Relaxed structures: GaAlN2

Biaxial strain was applied to GaAlN2 in the (100) plane. Positive strain is tensile. Indices refer to the conventional cell of the ordered crystal (Cm). On the hexagonal axes of the simpler crystal in which Al and Ga aren't told apart, (100) is of the type {0001}. The atoms and the rest of the lattice relaxed, so that the only stress is the imposed one.

GaAlN2 (Cm), -0.75% biaxial strain in the (100) plane, relaxed in r2SCAN (VASP):
{"group": "Cm", "cell": {"a": 11.565, "b": 3.123, "c": 5.404, "beta": 117.86}, "sites": [["Al", "2a", 0.252, 0, 0.5845], ["Al", "2a", 0.4996, 0.5, 0.6654], ["Ga", "2a", 0.0012, 0.5, 0.1692], ["Ga", "2a", 0.2487, 0.5, 0.0823], ["N", "2a", 0.0578, 0.5, 0.8835], ["N", "2a", 0.0664, 0, 0.4074], ["N", "2a", 0.3111, 0, 0.9717], ["N", "2a", 0.3132, 0.5, 0.486]]}

GaAlN2 (Cm), -0.75% biaxial strain in the (100) plane, relaxed in PBEsol (Quantum ESPRESSO):
{"group": "Cm", "cell": {"a": 11.57, "b": 3.124, "c": 5.405, "beta": 117.84}, "sites": [["Al", "2a", 0.252, 0, 0.9197], ["Al", "2a", 0.4996, 0.5, 0.3338], ["Ga", "2a", 0.001, 0.5, 0.8328], ["Ga", "2a", 0.2487, 0.5, 0.4152], ["N", "2a", 0.0582, 0.5, 0.2314], ["N", "2a", 0.0661, 0, 0.7259], ["N", "2a", 0.3112, 0, 0.6499], ["N", "2a", 0.3132, 0.5, 0.1412]]}

GaAlN2 (Cm), +0.75% biaxial strain in the (100) plane, relaxed in r2SCAN (VASP):
{"group": "Cm", "cell": {"a": 11.536, "b": 3.17, "c": 5.486, "beta": 118.39}, "sites": [["Al", "2a", 0.0004, 0, 0.3345], ["Al", "2a", 0.2528, 0, 0.9201], ["Ga", "2a", 0.0023, 0.5, 0.8343], ["Ga", "2a", 0.2499, 0.5, 0.4165], ["N", "2a", 0.0569, 0.5, 0.2312], ["N", "2a", 0.0653, 0, 0.7242], ["N", "2a", 0.3102, 0, 0.6498], ["N", "2a", 0.3122, 0.5, 0.1394]]}

GaAlN2 (Cm), +0.75% biaxial strain in the (100) plane, relaxed in PBEsol (Quantum ESPRESSO):
{"group": "Cm", "cell": {"a": 11.537, "b": 3.172, "c": 5.486, "beta": 118.38}, "sites": [["Al", "2a", 0.0006, 0, 0.3346], ["Al", "2a", 0.2528, 0, 0.9205], ["Ga", "2a", 0.0021, 0.5, 0.8341], ["Ga", "2a", 0.2499, 0.5, 0.4164], ["N", "2a", 0.0573, 0.5, 0.2306], ["N", "2a", 0.0649, 0, 0.7249], ["N", "2a", 0.3102, 0, 0.6489], ["N", "2a", 0.3122, 0.5, 0.1401]]}

GaAlN2 (Cm), +1.5% biaxial strain in the (100) plane, relaxed in r2SCAN (VASP):
{"group": "Cm", "cell": {"a": 11.523, "b": 3.194, "c": 5.527, "beta": 118.66}, "sites": [["Al", "2a", 0.0008, 0, 0.3349], ["Al", "2a", 0.2532, 0, 0.9205], ["Ga", "2a", 0.0027, 0.5, 0.8348], ["Ga", "2a", 0.2504, 0.5, 0.417], ["N", "2a", 0.0565, 0.5, 0.2308], ["N", "2a", 0.0648, 0, 0.7238], ["N", "2a", 0.3097, 0, 0.6494], ["N", "2a", 0.3118, 0.5, 0.1389]]}

GaAlN2 (Cm), +1.5% biaxial strain in the (100) plane, relaxed in PBEsol (Quantum ESPRESSO):
{"group": "Cm", "cell": {"a": 11.521, "b": 3.195, "c": 5.527, "beta": 118.66}, "sites": [["Al", "2a", 0.001, 0, 0.3351], ["Al", "2a", 0.2532, 0, 0.9209], ["Ga", "2a", 0.0026, 0.5, 0.8346], ["Ga", "2a", 0.2505, 0.5, 0.4169], ["N", "2a", 0.0568, 0.5, 0.2302], ["N", "2a", 0.0644, 0, 0.7244], ["N", "2a", 0.3097, 0, 0.6484], ["N", "2a", 0.3117, 0.5, 0.1396]]}

GaAlN2 (Cm), +1.5% biaxial strain in the (100) plane, other dimensions held, relaxed in r2SCAN (VASP):
{"group": "Cm", "cell": {"a": 11.589, "b": 3.194, "c": 5.527, "beta": 118.48}, "sites": [["Al", "2a", 0.0005, 0, 0.3345], ["Al", "2a", 0.2528, 0, 0.9202], ["Ga", "2a", 0.0024, 0.5, 0.8344], ["Ga", "2a", 0.25, 0.5, 0.4168], ["N", "2a", 0.0569, 0.5, 0.2312], ["N", "2a", 0.0651, 0, 0.724], ["N", "2a", 0.3101, 0, 0.6498], ["N", "2a", 0.3121, 0.5, 0.1393]]}

GaAlN2 (Cm), +1.5% biaxial strain in the (100) plane, other dimensions held, relaxed in PBEsol (Quantum ESPRESSO):
{"group": "Cm", "cell": {"a": 11.592, "b": 3.195, "c": 5.527, "beta": 118.47}, "sites": [["Al", "2a", 0.0007, 0, 0.3347], ["Al", "2a", 0.2528, 0, 0.9204], ["Ga", "2a", 0.0022, 0.5, 0.8342], ["Ga", "2a", 0.2501, 0.5, 0.4166], ["N", "2a", 0.0572, 0.5, 0.2306], ["N", "2a", 0.0648, 0, 0.7247], ["N", "2a", 0.3101, 0, 0.6488], ["N", "2a", 0.3121, 0.5, 0.1399]]}
